Relaxed structures: In3GaO6

The amount of Ce in In3GaO6 was varied, by putting it in place of one In atom (site 3 of 3) in cells of 40 and 20 atoms. In each cell the atoms and the lattice relaxed.

Ce substituting for In (site 3 of 3) in In3GaO6 (R3), 8.33% Ce, spin-polarized, relaxed in PBE (VASP):
{"group": "R3", "cell": {"a": 10.983, "c": 14.577}, "sites": [["Ce", "3a", 0, 0, 0.8602], ["Ga", "3a", 0, 0, 0.3518], ["Ga", "9b", 0.0005, 0.4994, 0.3523], ["In", "3a", 0, 0, 0.1396], ["In", "3a", 0, 0, 0.6387], ["In", "9b", 0.0014, 0.5011, 0.8588], ["In", "9b", 0.0058, 0.5032, 0.1381], ["In", "9b", 0.1684, 0.8312, 0.9785], ["O", "9b", 0.0003, 0.6432, 0.2517], ["O", "9b", 0.0042, 0.1446, 0.2544], ["O", "9b", 0.0047, 0.32, 0.0836], ["O", "9b", 0.0053, 0.8202, 0.0809], ["O", "9b", 0.0123, 0.8488, 0.7459], ["O", "9b", 0.0207, 0.1902, 0.5866], ["O", "9b", 0.1627, 0.471, 0.5903], ["O", "9b", 0.1712, 0.15, 0.4157]]}

Ce substituting for In (site 3 of 3) in In3GaO6 (R3), 16.7% Ce, spin-polarized, relaxed in PBE (VASP):
20
Lattice="-5.5243 0 0 2.7622 -4.7842 0 0 3.1895 9.7877" pbc="T T T"
In -2.762 -1.595 0.234
O -1.543 -3.11 1.152
O 0.84 -1.893 1.152
O -2.059 0.219 1.152
Ce 0 0 2.019
In 0 -3.189 2.926
O 2.018 -3.219 3.734
O -0.983 -1.427 3.734
O -3.797 -0.138 3.734
Ga -2.762 -1.595 4.657
In 0 0 5.298
O 1.179 -1.622 6.068
O -1.995 -0.21 6.068
O -4.709 1.833 6.068
In -2.762 1.595 6.948
In -2.762 -1.595 7.72
O -0.755 -1.633 8.572
O -3.733 0.162 8.572
O -1.036 1.47 8.572
Ga 0 0 9.499
